Monoclinic Mn3FeAu2C2 from first principles

This crystal was derived from Mn2AuC (R-3m) by replacing 25% of the Mn by Fe in an ordered pattern.

The DFT code relaxed the cell in r2SCAN, with the DFT code's soft PAW datasets, plane waves to 500 eV, Gaussian smearing of 0.1 eV. A copy was also relaxed with PBEsol and the machine-learned potential PET-OMat-S.

Computing times, on virtual CPUs of a shared AMD EPYC server
Method | k-points | One run
r2SCAN | 12×7×6 | 2.9 min on 2 CPUs
PBEsol | 12×7×6 | 2.8 min on 1 CPU
r2SCAN+rVV10 | 12×7×6 | 2 min on 2 CPUs
PET-OMat-S | n/a | under 1 s on 1 CPU
PBEsol+DMFT (w2dynamics) | 12×8×6 | not given
One run is the wall time to compute the 8-atom cell from scratch, at fixed geometry with those k-points, plus any analysis of its bands, orbitals and charges, which differs between methods. DMFT's k-points and times are for primitive cells, which can have fewer atoms, and one run covers its bands and all the iterations of its loop.

r2SCAN tends to overstate a metal's moments. The formation energy's elemental references include diamond-cubic C and antiferromagnetic fcc Mn. Bulk Mn3FeAu2C2 was computed with parallel spins. At its relaxed geometry under PBEsol, the lower of two antiparallel starts ends within 15 meV per magnetic atom, so the true order is left open. That test may not hold for r2SCAN, which finds much larger moments.

Formation energy (eV/atom): r2SCAN gives −0.062, PBEsol gives −0.034, PET-OMat-S gives −0.037
Spin moment per atom (μB): r2SCAN gives 1.29, PBEsol gives 1.12
Volume per atom (Å³): r2SCAN gives 12.03, PBEsol gives 11.51, PET-OMat-S gives 11.91
Bulk modulus (GPa): PBEsol gives 187, PET-OMat-S gives 164

It has no band gap in r2SCAN, and the states at the Fermi level are mainly Mn d and Fe d. Dynamical mean-field theory (PBEsol+DMFT in w2dynamics; U = 6.6 eV and J = 0.82 eV on Fe d; U = 6 eV and J = 0.76 eV on Mn d) describes the paramagnet at 600 K. Such results depend on U and J. The paramagnet is a bad metal, in which d electrons of Mn scatter too strongly to form quasiparticles, so it has no mass enhancement. It has unscreened d moments of up to 2.6 μB.

At 0 K, r2SCAN finds no imaginary vibration at the zone centre. Its r2SCAN energy of mixing from Mn2AuC and Fe2AuC in the R-3m structure is −3 meV/atom.

The crystal is monoclinic (Pm). Its primitive cell in extended XYZ format, in Å:
8
Lattice="-1.4653 -2.5379 0 -4.3757 2.5263 0.0073 1.4667 -0.8468 -6.5004" pbc="T T T"
C -1.45 0.837 -3.233
C -0.001 -1.691 -3.246
Fe -2.929 1.691 -2.274
Mn -1.449 -0.855 -2.156
Mn -2.921 -0.006 -4.262
Mn -0.001 0 -4.307
Au -2.886 1.666 -6.482
Au -2.93 -0.001 -0.013